Relaxed structures: In2NP

In In2NP, every In atom was replaced by Al or Ga. Each began in the structure of In2NP, and the atoms and the lattice relaxed within its symmetry.

In2NP (Pmc21), relaxed in PBE (VASP):
{"group": "Pmc2_1", "cell": {"a": 3.881, "b": 6.743, "c": 6.345}, "sites": [["In", "2a", 0, 0.3637, 0.0322], ["In", "2b", 0.5, 0.1972, 0.4724], ["N", "2a", 0, 0.3429, 0.379], ["P", "2b", 0.5, 0.1734, 0.8763]]}

In2NP (Pmc21), relaxed in PBE+D4 (CP2K):
{"group": "Pmc2_1", "cell": {"a": 3.854, "b": 6.695, "c": 6.321}, "sites": [["In", "2a", 0, 0.3633, 0.0328], ["In", "2b", 0.5, 0.1966, 0.4727], ["N", "2a", 0, 0.3425, 0.3793], ["P", "2b", 0.5, 0.1732, 0.8753]]}

Al2NP (Pmc21), relaxed in PBE+D4 (CP2K):
{"group": "Pmc2_1", "cell": {"a": 3.463, "b": 6.024, "c": 5.608}, "sites": [["Al", "2a", 0, 0.3721, 0.0399], ["Al", "2b", 0.5, 0.2101, 0.4614], ["N", "2a", 0, 0.3482, 0.3797], ["P", "2b", 0.5, 0.172, 0.879]]}

Ga2NP (Pmc21), relaxed in PBE (VASP):
{"group": "Pmc2_1", "cell": {"a": 3.551, "b": 6.158, "c": 5.811}, "sites": [["Ga", "2a", 0, 0.3629, 0.0332], ["Ga", "2b", 0.5, 0.2036, 0.4726], ["N", "2a", 0, 0.3481, 0.3774], ["P", "2b", 0.5, 0.1707, 0.8768]]}
